Relaxed structures: PtPdS4

In PtPdS4, a fraction x of the S atoms was replaced by Se. Every composition used one cell of 6 atoms with 4 of these sites, and the atoms and the lattice relaxed.

PtPdS4 (C2/m), relaxed in rev-vdW-DF2 (Quantum ESPRESSO):
{"group": "C2/m", "cell": {"a": 11.096, "b": 3.543, "c": 6.135, "beta": 100.63}, "sites": [["Pd", "2a", 0, 0, 0], ["Pt", "2d", 0, 0.5, 0.5], ["S", "4i", 0.1149, 0, 0.3727], ["S", "4i", 0.1151, 0.5, 0.8708]]}

PtPdSeS3 (Cm), relaxed in rev-vdW-DF2 (Quantum ESPRESSO):
{"group": "Cm", "cell": {"a": 11.219, "b": 3.587, "c": 6.205, "beta": 100.64}, "sites": [["Pd", "2a", 0.0019, 0, 0.0034], ["Pt", "2a", 0.0021, 0.5, 0.4974], ["S", "2a", 0.1116, 0.5, 0.8682], ["S", "2a", 0.1177, 0, 0.3751], ["S", "2a", 0.3904, 0, 0.1315], ["Se", "2a", 0.3763, 0.5, 0.6244]]}

PtPdSe2S2 (C2/m), relaxed in rev-vdW-DF2 (Quantum ESPRESSO):
{"group": "C2/m", "cell": {"a": 11.371, "b": 3.606, "c": 6.287, "beta": 99.32}, "sites": [["Pd", "2a", 0, 0, 0], ["Pt", "2d", 0, 0.5, 0.5], ["S", "4i", 0.1056, 0, 0.3631], ["Se", "4i", 0.1259, 0.5, 0.8704]]}

PtPdSe3S (Cm), relaxed in rev-vdW-DF2 (Quantum ESPRESSO):
{"group": "Cm", "cell": {"a": 11.414, "b": 3.663, "c": 6.363, "beta": 100.91}, "sites": [["Pd", "2a", 0.0016, 0, 0.0041], ["Pt", "2a", 0.0024, 0.5, 0.497], ["S", "2a", 0.1098, 0, 0.3709], ["Se", "2a", 0.1229, 0.5, 0.8748], ["Se", "2a", 0.3783, 0, 0.1254], ["Se", "2a", 0.385, 0.5, 0.6277]]}

PtPdSe4 (C2/m), relaxed in r2SCAN+D3(BJ) (VASP):
{"group": "C2/m", "cell": {"a": 11.558, "b": 3.685, "c": 6.382, "beta": 100.66}, "sites": [["Pd", "2a", 0, 0, 0], ["Pt", "2d", 0, 0.5, 0.5], ["Se", "4i", 0.1167, 0.5, 0.8719], ["Se", "4i", 0.1167, 0, 0.3732]]}

PtPdSe4 (C2/m), relaxed in rev-vdW-DF2 (Quantum ESPRESSO):
{"group": "C2/m", "cell": {"a": 11.42, "b": 3.717, "c": 6.44, "beta": 101.01}, "sites": [["Pd", "2a", 0, 0, 0], ["Pt", "2d", 0, 0.5, 0.5], ["Se", "4i", 0.1188, 0.5, 0.8727], ["Se", "4i", 0.1188, 0, 0.3747]]}
